Computed properties of Zn4ZrGeSi2N8 (P1)

This crystal was modelled from Zn2GeSiN4 (Pc; itself made from ZnGeN2 by substitution) by replacing 50% of the Ge by Zr in an ordered pattern.

How was it computed?
We optimised the atoms and lattice with plane-wave PBE in VASP. We then ran the hybrid B3LYP (VASP) on the result.

Computing times, on virtual CPUs of a shared server
Method | k-points | One run
PBE (VASP) | 5×4×5 | not given
SCAN (GPAW) | 5×4×5 | 15 min on 8 CPUs
B3LYP (VASP) | 3×2×3 | not given
One run is the wall time to compute the 16-atom cell from scratch, at fixed geometry with those k-points, plus any analysis of its bands, orbitals and charges, which differs between methods.

The B3LYP k-mesh misses a band edge, which was reached by a step of 0.21 eV along the PBE bands.

Where are the atoms?
The crystal is triclinic (P1). Its primitive cell in POSCAR format:
Zn4ZrGeSi2N8
1.0
0.0124 -0.0157 -5.2158
0.004 6.4994 0.0194
5.5113 0.0033 -0.0118
N Si Zn Zr Ge
8 2 4 1 1
Direct
0.3902 0.8926 0.5654
0.8976 0.591 0.3915
0.898 0.405 0.8893
0.3934 0.1319 0.1037
0.3364 0.3633 0.575
0.3373 0.6162 0.0802
0.8972 0.8437 0.9498
0.8589 0.1548 0.4503
0.0047 0.6116 0.0811
0.9971 0.3799 0.5788
0.9968 0.8709 0.5753
0.5028 0.379 0.9104
0.4995 0.6179 0.4132
0.9998 0.1332 0.0896
0.4989 0.8695 0.923
0.4952 0.1397 0.4234

What is known of its stability?
At 0 K, the machine-learned potential MACE-MPA-0+D3(BJ) finds no imaginary vibration in a supercell of 64 atoms. Its PBE energy of mixing from Zn2GeSiN4 and Zn2ZrSiN4 in the Pc structure is +9 meV/atom.

What does the calculation predict?
Method | Band gap (eV) | Formation energy (eV/atom) | Volume per atom (Å³)
PBE | 2.33 | −0.616 | 11.68
B3LYP | 4.14 | n/a | n/a

In PBE the gap is indirect; the valence edge is mainly N p; the conduction edge is mainly N s and Zn s.